IrNi3Ge2Si2 (Pm)

The starting structure is that of NiSi (Pnma), with 1/2 of the Si replaced by Ge and 1/4 of the Ni replaced by Ir in one ordered arrangement.

Method
We optimised the atoms and lattice with plane-wave PBEsol in Quantum ESPRESSO, keeping the symmetry. For comparison we relaxed it with the machine-learned potential PET-OMat-S.

Computing times, on virtual CPUs of a shared server
Method | k-points | One run
PBEsol (Quantum ESPRESSO) | 7×11×7 | 3.9 min on 8 CPUs
r2SCAN (VASP) | 7×11×7 | not given
PET-OMat-S | n/a | under 1 s on 1 CPU
One run is the wall time to compute the 8-atom cell from scratch, at fixed geometry with those k-points, plus any analysis of its bands, orbitals and charges, which differs between methods.

The density of states is a broadened average over interpolated bands, and can be 20% or more from the value at the Fermi level itself. The properties listed below are for a state with no moment on Ni.

Structure
data_IrNi3Ge2Si2
_symmetry_space_group_name_H-M 'Pm'
_symmetry_Int_Tables_number 6
_cell_length_a 5.301
_cell_length_b 3.393
_cell_length_c 5.827
_cell_angle_alpha 90
_cell_angle_beta 90.25
_cell_angle_gamma 90
loop_
_atom_site_label
_atom_site_fract_x
_atom_site_fract_y
_atom_site_fract_z
Si1 0.1885 0 0.5741
Si2 0.3154 0.5 0.095
Ni1 0.4965 0 0.3079
Ni2 0.4891 0.5 0.6857
Ni3 0.0156 0 0.194
Ge1 0.8125 0.5 0.4102
Ge2 0.6762 0 0.9231
Ir1 0.0063 0.5 0.8099

Properties
Method | Formation energy (eV/atom) | Volume per atom (Å³) | Bulk modulus (GPa) | Density of states at E_F (states/eV per atom)
PBEsol | −0.490 | 13.10 | n/a | 0.28
PET-OMat-S | −0.417 | 13.57 | 157 | n/a

It has no band gap in PBEsol.

Stability
At 0 K, PET-OMat-S finds it unstable, with imaginary vibration in a supercell of 32 atoms (down to 43i cm⁻¹).